Relaxed structures: PbHfSiO5

Biaxial strain was applied to PbHfSiO5 in the (100) plane. Positive strain is tensile. Indices refer to the conventional cell of the ordered crystal (C2/c). The atoms and the rest of the lattice relaxed, so that the only stress is the imposed one.

PbHfSiO5 (C2/c), relaxed in r2SCAN (VASP):
{"group": "C2/c", "cell": {"a": 6.924, "b": 9.203, "c": 7.493, "beta": 114.63}, "sites": [["Hf", "4a", 0, 0, 0], ["O", "4e", 0, 0.0748, 0.75], ["O", "8f", 0.0912, 0.2111, 0.1226], ["O", "8f", 0.1879, 0.4217, 0.4002], ["Pb", "4e", 0, 0.3261, 0.75], ["Si", "4e", 0, 0.3162, 0.25]]}

PbHfSiO5 (C2/c), -1.5% biaxial strain in the (100) plane, relaxed in r2SCAN (VASP):
{"group": "C2/c", "cell": {"a": 6.931, "b": 9.065, "c": 7.381, "beta": 113.96}, "sites": [["Hf", "4a", 0, 0, 0], ["O", "4e", 0, 0.077, 0.75], ["O", "8f", 0.0935, 0.212, 0.122], ["O", "8f", 0.1874, 0.4222, 0.4032], ["Pb", "4e", 0, 0.3299, 0.75], ["Si", "4e", 0, 0.3171, 0.25]]}

PbHfSiO5 (C2/c), -1.5% biaxial strain in the (100) plane, relaxed in PBEsol (VASP):
{"group": "C2/c", "cell": {"a": 6.923, "b": 9.042, "c": 7.379, "beta": 113.94}, "sites": [["Hf", "4a", 0, 0, 0], ["O", "4e", 0, 0.0774, 0.75], ["O", "8f", 0.0945, 0.2121, 0.1213], ["O", "8f", 0.1879, 0.4235, 0.4045], ["Pb", "4e", 0, 0.3301, 0.75], ["Si", "4e", 0, 0.3176, 0.25]]}

PbHfSiO5 (C2/c), -0.75% biaxial strain in the (100) plane, relaxed in r2SCAN (VASP):
{"group": "C2/c", "cell": {"a": 6.929, "b": 9.134, "c": 7.437, "beta": 114.31}, "sites": [["Hf", "4a", 0, 0, 0], ["O", "4e", 0, 0.0759, 0.75], ["O", "8f", 0.0922, 0.2116, 0.1222], ["O", "8f", 0.1876, 0.422, 0.4016], ["Pb", "4e", 0, 0.328, 0.75], ["Si", "4e", 0, 0.3167, 0.25]]}

PbHfSiO5 (C2/c), -0.75% biaxial strain in the (100) plane, relaxed in PBEsol (VASP):
{"group": "C2/c", "cell": {"a": 6.921, "b": 9.111, "c": 7.435, "beta": 114.29}, "sites": [["Hf", "4a", 0, 0, 0], ["O", "4e", 0, 0.0762, 0.75], ["O", "8f", 0.0931, 0.2117, 0.1215], ["O", "8f", 0.188, 0.4235, 0.4028], ["Pb", "4e", 0, 0.3282, 0.75], ["Si", "4e", 0, 0.3172, 0.25]]}

PbHfSiO5 (C2/c), +0.75% biaxial strain in the (100) plane, relaxed in r2SCAN (VASP):
{"group": "C2/c", "cell": {"a": 6.919, "b": 9.272, "c": 7.549, "beta": 114.94}, "sites": [["Hf", "4a", 0, 0, 0], ["O", "4e", 0, 0.0738, 0.75], ["O", "8f", 0.0904, 0.2106, 0.123], ["O", "8f", 0.1882, 0.4212, 0.3989], ["Pb", "4e", 0, 0.3241, 0.75], ["Si", "4e", 0, 0.3157, 0.25]]}

PbHfSiO5 (C2/c), +0.75% biaxial strain in the (100) plane, relaxed in PBEsol (VASP):
{"group": "C2/c", "cell": {"a": 6.912, "b": 9.249, "c": 7.548, "beta": 114.94}, "sites": [["Hf", "4a", 0, 0, 0], ["O", "4e", 0, 0.074, 0.75], ["O", "8f", 0.091, 0.2107, 0.1222], ["O", "8f", 0.1884, 0.4228, 0.4], ["Pb", "4e", 0, 0.3242, 0.75], ["Si", "4e", 0, 0.3163, 0.25]]}

PbHfSiO5 (C2/c), +1.5% biaxial strain in the (100) plane, relaxed in r2SCAN (VASP):
{"group": "C2/c", "cell": {"a": 6.912, "b": 9.341, "c": 7.605, "beta": 115.25}, "sites": [["Hf", "4a", 0, 0, 0], ["O", "4e", 0, 0.0729, 0.75], ["O", "8f", 0.0898, 0.2101, 0.1236], ["O", "8f", 0.1886, 0.4205, 0.3977], ["Pb", "4e", 0, 0.3219, 0.75], ["Si", "4e", 0, 0.3151, 0.25]]}

PbHfSiO5 (C2/c), +1.5% biaxial strain in the (100) plane, relaxed in PBEsol (VASP):
{"group": "C2/c", "cell": {"a": 6.906, "b": 9.317, "c": 7.604, "beta": 115.24}, "sites": [["Hf", "4a", 0, 0, 0], ["O", "4e", 0, 0.073, 0.75], ["O", "8f", 0.0903, 0.2102, 0.1227], ["O", "8f", 0.1888, 0.4222, 0.3987], ["Pb", "4e", 0, 0.322, 0.75], ["Si", "4e", 0, 0.3156, 0.25]]}

PbHfSiO5 (C2/c), +1.5% biaxial strain in the (100) plane, other dimensions held, relaxed in r2SCAN (VASP):
{"group": "C2/c", "cell": {"a": 6.942, "b": 9.341, "c": 7.605, "beta": 114.95}, "sites": [["Hf", "4a", 0, 0, 0], ["O", "4e", 0, 0.0726, 0.75], ["O", "8f", 0.0886, 0.2104, 0.1227], ["O", "8f", 0.1887, 0.421, 0.3963], ["Pb", "4e", 0, 0.3219, 0.75], ["Si", "4e", 0, 0.3157, 0.25]]}

PbHfSiO5 (C2/c), +1.5% biaxial strain in the (100) plane, other dimensions held, relaxed in PBEsol (VASP):
{"group": "C2/c", "cell": {"a": 6.935, "b": 9.317, "c": 7.604, "beta": 114.94}, "sites": [["Hf", "4a", 0, 0, 0], ["O", "4e", 0, 0.0727, 0.75], ["O", "8f", 0.0891, 0.2105, 0.1218], ["O", "8f", 0.1889, 0.4227, 0.3972], ["Pb", "4e", 0, 0.3219, 0.75], ["Si", "4e", 0, 0.3163, 0.25]]}
